Relaxed structures: Zn6Se5Te

In Zn6Se5Te, one Se atom in 15 (site 3 of 5) was replaced by P or As. All runs used one cell of 36 atoms, in which the atoms and the lattice relaxed.

Zn6Se5Te (Cm), relaxed in r2SCAN:
{"group": "Cm", "cell": {"a": 15.059, "b": 4.056, "c": 9.67, "beta": 105.76}, "sites": [["Se", "2a", 0.0991, 0.5, 0.0731], ["Se", "2a", 0.155, 0.5, 0.6786], ["Se", "2a", 0.2622, 0, 0.3986], ["Se", "2a", 0.3163, 0, 0.0183], ["Se", "2a", 0.4862, 0.5, 0.3432], ["Te", "2a", 0.4322, 0.5, 0.7366], ["Zn", "2a", 0.0616, 0, 0.6038], ["Zn", "2a", 0.111, 0, 0.2208], ["Zn", "2a", 0.2209, 0.5, 0.9437], ["Zn", "2a", 0.2728, 0.5, 0.5469], ["Zn", "2a", 0.3885, 0, 0.2801], ["Zn", "2a", 0.4442, 0, 0.9063]]}

Zn6Se5Te (Cm), relaxed in PBEsol:
{"group": "Cm", "cell": {"a": 14.966, "b": 4.031, "c": 9.611, "beta": 105.76}, "sites": [["Se", "2a", 0.0991, 0.5, 0.0729], ["Se", "2a", 0.155, 0.5, 0.6787], ["Se", "2a", 0.2622, 0, 0.3988], ["Se", "2a", 0.3163, 0, 0.0185], ["Se", "2a", 0.4862, 0.5, 0.3431], ["Te", "2a", 0.4322, 0.5, 0.7366], ["Zn", "2a", 0.0616, 0, 0.6037], ["Zn", "2a", 0.111, 0, 0.2206], ["Zn", "2a", 0.2209, 0.5, 0.9436], ["Zn", "2a", 0.2728, 0.5, 0.5469], ["Zn", "2a", 0.3885, 0, 0.2803], ["Zn", "2a", 0.4441, 0, 0.9064]]}

Zn6Se5Te (Cm), relaxed in r2SCAN+rVV10:
{"group": "Cm", "cell": {"a": 14.994, "b": 4.036, "c": 9.625, "beta": 105.81}, "sites": [["Se", "2a", 0.0991, 0.5, 0.073], ["Se", "2a", 0.1551, 0.5, 0.6786], ["Se", "2a", 0.2622, 0, 0.3986], ["Se", "2a", 0.3162, 0, 0.0184], ["Se", "2a", 0.4862, 0.5, 0.343], ["Te", "2a", 0.4324, 0.5, 0.7366], ["Zn", "2a", 0.0617, 0, 0.6037], ["Zn", "2a", 0.1109, 0, 0.2207], ["Zn", "2a", 0.2207, 0.5, 0.9436], ["Zn", "2a", 0.2728, 0.5, 0.5469], ["Zn", "2a", 0.3885, 0, 0.2803], ["Zn", "2a", 0.4441, 0, 0.9067]]}

Zn6Se5Te (Cm), relaxed in HSE06:
{"group": "Cm", "cell": {"a": 15.14, "b": 4.082, "c": 9.728, "beta": 105.69}, "sites": [["Se", "2a", 0.099, 0.5, 0.073], ["Se", "2a", 0.1548, 0.5, 0.6788], ["Se", "2a", 0.2622, 0, 0.3988], ["Se", "2a", 0.3164, 0, 0.0183], ["Se", "2a", 0.4861, 0.5, 0.3433], ["Te", "2a", 0.432, 0.5, 0.7366], ["Zn", "2a", 0.0616, 0, 0.6037], ["Zn", "2a", 0.1111, 0, 0.2207], ["Zn", "2a", 0.2211, 0.5, 0.9438], ["Zn", "2a", 0.2727, 0.5, 0.5469], ["Zn", "2a", 0.3885, 0, 0.28], ["Zn", "2a", 0.4444, 0, 0.906]]}

P substituting for Se (site 3 of 5) in Zn6Se5Te (Cm), 1 in 15, relaxed in r2SCAN:
36
Lattice="2.6318 0 -9.3478 -7.5337 6.0016 0.0072 7.5337 6.0016 -0.0072" pbc="T T T"
Se 7.353 4.02 -9.166
Se -0.178 6.002 -9.157
Se 7.353 7.983 -9.166
Se 3.942 2.005 -8.682
Se 3.946 6.002 -8.685
Se 3.942 9.999 -8.682
Zn 3.718 4.011 -7.27
Zn -3.81 6.002 -7.275
Zn 3.718 7.992 -7.27
Zn 0.211 2.006 -6.726
Zn 0.236 6.002 -6.717
Zn 0.211 9.998 -6.726
Se 1.534 3.995 -6.116
Se 9.07 6.002 -6.141
Se 1.534 8.008 -6.116
Se 5.541 4.016 -5.629
Se -1.995 6.002 -5.627
Se 5.541 7.988 -5.629
Zn -2.257 3.991 -4.241
Zn 5.143 6.002 -4.183
Zn -2.257 8.012 -4.241
Zn 2.045 4.124 -3.678
Zn -5.558 6.002 -3.704
Zn 2.045 7.88 -3.678
Se 3.173 2.013 -3.002
P 3.183 6.002 -2.997
Se 3.173 9.991 -3.002
Te -0.319 3.996 -2.494
Te 7.193 6.002 -2.509
Te -0.319 8.008 -2.494
Zn -0.609 1.998 -0.833
Zn -0.6 6.002 -0.834
Zn -0.609 10.006 -0.833
Zn 3.442 6.002 -0.701
Zn -4.044 3.988 -0.538
Zn -4.044 8.015 -0.538

P substituting for Se (site 3 of 5) in Zn6Se5Te (Cm), 1 in 15, relaxed in PBEsol:
36
Lattice="2.6166 0 -9.2873 -7.4894 5.9606 0.0074 7.4894 5.9606 -0.0074" pbc="T T T"
Se 7.307 3.996 -9.106
Se -0.177 5.961 -9.098
Se 7.307 7.925 -9.106
Se 3.921 1.991 -8.629
Se 3.928 5.961 -8.631
Se 3.921 9.93 -8.629
Zn 3.697 3.983 -7.224
Zn -3.785 5.961 -7.228
Zn 3.697 7.938 -7.224
Zn 0.209 1.992 -6.681
Zn 0.234 5.961 -6.673
Zn 0.209 9.929 -6.681
Se 1.526 3.967 -6.077
Se 9.018 5.961 -6.102
Se 1.526 7.954 -6.077
Se 5.51 3.99 -5.59
Se -1.981 5.961 -5.588
Se 5.51 7.931 -5.59
Zn -2.243 3.963 -4.208
Zn 5.116 5.961 -4.155
Zn -2.243 7.958 -4.208
Zn 2.029 4.093 -3.657
Zn -5.527 5.961 -3.679
Zn 2.029 7.828 -3.657
Se 3.151 2.002 -2.983
P 3.163 5.961 -2.978
Se 3.151 9.92 -2.983
Te -0.315 3.967 -2.478
Te 7.15 5.961 -2.498
Te -0.315 7.954 -2.478
Zn -0.608 1.982 -0.828
Zn -0.595 5.961 -0.83
Zn -0.608 9.939 -0.828
Zn 3.423 5.961 -0.694
Zn -4.019 3.96 -0.537
Zn -4.019 7.961 -0.537

P substituting for Se (site 3 of 5) in Zn6Se5Te (Cm), 1 in 15, relaxed in r2SCAN+rVV10:
36
Lattice="2.6249 0 -9.3046 -7.5024 5.9697 0.0104 7.5024 5.9697 -0.0104" pbc="T T T"
Se 7.324 4 -9.124
Se -0.174 5.97 -9.113
Se 7.324 7.939 -9.124
Se 3.931 1.994 -8.645
Se 3.936 5.97 -8.645
Se 3.931 9.945 -8.645
Zn 3.705 3.989 -7.237
Zn -3.789 5.97 -7.239
Zn 3.705 7.95 -7.237
Zn 0.212 1.994 -6.693
Zn 0.237 5.97 -6.684
Zn 0.212 9.945 -6.693
Se 1.531 3.972 -6.089
Se 9.038 5.97 -6.118
Se 1.531 7.967 -6.089
Se 5.523 3.995 -5.605
Se -1.982 5.97 -5.599
Se 5.523 7.944 -5.605
Zn -2.246 3.969 -4.218
Zn 5.124 5.97 -4.167
Zn -2.246 7.97 -4.218
Zn 2.037 4.1 -3.663
Zn -5.534 5.97 -3.685
Zn 2.037 7.84 -3.663
Se 3.161 2.002 -2.99
P 3.172 5.97 -2.983
Se 3.161 9.937 -2.99
Te -0.315 3.973 -2.482
Te 7.166 5.97 -2.503
Te -0.315 7.966 -2.482
Zn -0.61 1.985 -0.827
Zn -0.599 5.97 -0.828
Zn -0.61 9.954 -0.827
Zn 3.425 5.97 -0.696
Zn -4.029 3.966 -0.535
Zn -4.029 7.973 -0.535

P substituting for Se (site 3 of 5) in Zn6Se5Te (Cm), 1 in 15, relaxed in HSE06:
36
Lattice="2.6321 0 -9.421 -7.5962 6.0111 -0.0101 7.5962 6.0111 0.0101" pbc="T T T"
Se 7.397 4.027 -9.219
Se -0.199 6.011 -9.234
Se 7.397 7.995 -9.219
Se 3.956 2.008 -8.751
Se 3.957 6.011 -8.757
Se 3.956 10.014 -8.751
Zn 3.734 4.02 -7.32
Zn -3.855 6.011 -7.339
Zn 3.734 8.003 -7.32
Zn 0.195 2.007 -6.779
Zn 0.221 6.011 -6.777
Zn 0.195 10.015 -6.779
Se 1.53 4 -6.168
Se 9.134 6.011 -6.166
Se 1.53 8.022 -6.168
Se 5.568 4.023 -5.67
Se -2.027 6.011 -5.682
Se 5.568 7.999 -5.67
Zn -2.293 3.995 -4.282
Zn -2.293 8.027 -4.282
Zn 5.174 6.011 -4.203
Zn -5.603 6.011 -3.751
Zn 2.052 4.133 -3.72
Zn 2.052 7.889 -3.72
Se 3.191 2.019 -3.016
P 3.198 6.011 -3.012
Se 3.191 10.004 -3.016
Te -0.333 3.997 -2.529
Te 7.251 6.011 -2.526
Te -0.333 8.025 -2.529
Zn -0.613 1.997 -0.816
Zn -0.603 6.011 -0.823
Zn -0.613 10.025 -0.816
Zn 3.48 6.011 -0.706
Zn -4.074 3.992 -0.557
Zn -4.074 8.03 -0.557

As substituting for Se (site 3 of 5) in Zn6Se5Te (Cm), 1 in 15, relaxed in r2SCAN:
36
Lattice="2.631 0 -9.3745 -7.5345 6.0236 0.0063 7.5345 6.0236 -0.0063" pbc="T T T"
Se 7.359 4.025 -9.188
Se -0.177 6.024 -9.187
Se 7.359 8.022 -9.188
Se 3.94 2.009 -8.704
Se 3.932 6.024 -8.684
Se 3.94 10.038 -8.704
Zn 3.718 4.018 -7.289
Zn -3.81 6.024 -7.297
Zn 3.718 8.029 -7.289
Zn 0.216 2.014 -6.754
Zn 0.216 10.033 -6.754
Zn 0.231 6.024 -6.742
Se 9.068 6.024 -6.157
Se 1.527 4.006 -6.146
Se 1.527 8.041 -6.146
Se 5.549 4.015 -5.654
Se 5.549 8.032 -5.654
Se -1.997 6.024 -5.642
Zn -2.254 4.009 -4.253
Zn -2.254 8.038 -4.253
Zn 5.204 6.024 -4.243
Zn 2.005 4.075 -3.712
Zn -5.56 6.024 -3.717
Zn 2.005 7.972 -3.712
Se 3.175 2.009 -3.007
As 3.181 6.024 -2.996
Se 3.175 10.039 -3.007
Te -0.331 4.007 -2.49
Te 7.2 6.024 -2.51
Te -0.331 8.041 -2.49
Zn -0.605 1.998 -0.841
Zn -0.592 6.024 -0.842
Zn -0.605 10.049 -0.841
Zn 3.445 6.024 -0.621
Zn -4.046 4.006 -0.534
Zn -4.046 8.041 -0.534

As substituting for Se (site 3 of 5) in Zn6Se5Te (Cm), 1 in 15, relaxed in PBEsol:
36
Lattice="2.6169 0 -9.3183 -7.4831 5.9894 0.0093 7.4831 5.9894 -0.0093" pbc="T T T"
Se 7.31 4.004 -9.135
Se -0.171 5.989 -9.13
Se 7.31 7.975 -9.135
Se 3.918 1.998 -8.654
Se 3.918 9.981 -8.654
Se 3.912 5.989 -8.632
Zn -3.781 5.989 -7.252
Zn 3.696 3.993 -7.247
Zn 3.696 7.986 -7.247
Zn 0.218 2.003 -6.713
Zn 0.231 5.989 -6.7
Zn 0.218 9.976 -6.713
Se 1.52 3.984 -6.107
Se 9.008 5.989 -6.123
Se 1.52 7.995 -6.107
Se 5.515 3.992 -5.619
Se -1.98 5.989 -5.604
Se 5.515 7.987 -5.619
Zn -2.237 3.987 -4.223
Zn 5.173 5.989 -4.224
Zn -2.237 7.991 -4.223
Zn 1.991 4.047 -3.691
Zn -5.524 5.989 -3.692
Zn 1.991 7.932 -3.691
Se 3.152 1.997 -2.989
As 3.16 5.989 -2.976
Se 3.152 9.982 -2.989
Te -0.326 3.984 -2.474
Te 7.147 5.989 -2.499
Te -0.326 7.995 -2.474
Zn -0.601 1.987 -0.841
Zn -0.587 5.989 -0.841
Zn -0.601 9.992 -0.841
Zn 3.422 5.989 -0.611
Zn -4.016 3.984 -0.531
Zn -4.016 7.995 -0.531

As substituting for Se (site 3 of 5) in Zn6Se5Te (Cm), 1 in 15, relaxed in r2SCAN+rVV10:
36
Lattice="2.6234 0 -9.3324 -7.5051 5.9895 0.0084 7.5051 5.9895 -0.0084" pbc="T T T"
Se 7.331 4.003 -9.146
Se -0.175 5.989 -9.144
Se 7.331 7.976 -9.146
Se 3.929 1.998 -8.668
Se 3.929 9.981 -8.668
Se 3.921 5.989 -8.646
Zn 3.705 3.994 -7.256
Zn -3.792 5.989 -7.263
Zn 3.705 7.985 -7.256
Zn 0.217 2.002 -6.721
Zn 0.231 5.989 -6.71
Zn 0.217 9.977 -6.721
Se 1.524 3.984 -6.119
Se 9.038 5.989 -6.132
Se 1.524 7.995 -6.119
Se 5.531 3.993 -5.631
Se -1.986 5.989 -5.616
Se 5.531 7.986 -5.631
Zn -2.245 3.986 -4.233
Zn 5.186 5.989 -4.225
Zn -2.245 7.993 -4.233
Zn 1.996 4.052 -3.697
Zn -5.536 5.989 -3.699
Zn 1.996 7.927 -3.697
Se 3.165 1.999 -2.995
As 3.173 5.989 -2.981
Se 3.165 9.98 -2.995
Te -0.328 3.983 -2.48
Te 7.175 5.989 -2.504
Te -0.328 7.996 -2.48
Zn -0.606 1.985 -0.835
Zn -0.592 5.989 -0.835
Zn -0.606 9.994 -0.835
Zn 3.429 5.989 -0.615
Zn -4.032 3.982 -0.533
Zn -4.032 7.997 -0.533

As substituting for Se (site 3 of 5) in Zn6Se5Te (Cm), 1 in 15, relaxed in HSE06:
36
Lattice="2.6382 0 -9.4427 -7.5636 6.0684 0.0039 7.5636 6.0684 -0.0039" pbc="T T T"
Se -0.179 6.068 -9.251
Se 7.384 4.051 -9.249
Se 7.384 8.086 -9.249
Se 3.949 2.022 -8.767
Se 3.949 10.115 -8.767
Se 3.94 6.068 -8.743
Zn -3.827 6.068 -7.353
Zn 3.729 4.045 -7.347
Zn 3.729 8.092 -7.347
Zn 0.216 2.03 -6.804
Zn 0.233 6.068 -6.791
Zn 0.216 10.107 -6.804
Se 1.53 4.036 -6.188
Se 9.097 6.068 -6.198
Se 1.53 8.101 -6.188
Se 5.563 4.041 -5.694
Se -2.008 6.068 -5.684
Se 5.563 8.096 -5.694
Zn -2.263 4.042 -4.288
Zn 5.217 6.068 -4.291
Zn -2.263 8.095 -4.288
Zn -5.585 6.068 -3.752
Zn 2.027 4.095 -3.742
Zn 2.027 8.042 -3.742
Se 3.186 2.015 -3.022
As 3.188 6.068 -3.004
Se 3.186 10.122 -3.022
Te -0.329 4.037 -2.511
Te 7.214 6.068 -2.529
Te -0.329 8.1 -2.511
Zn -0.607 2.014 -0.851
Zn -0.593 6.068 -0.852
Zn -0.607 10.122 -0.851
Zn 3.461 6.068 -0.61
Zn -4.058 4.038 -0.535
Zn -4.058 8.099 -0.535
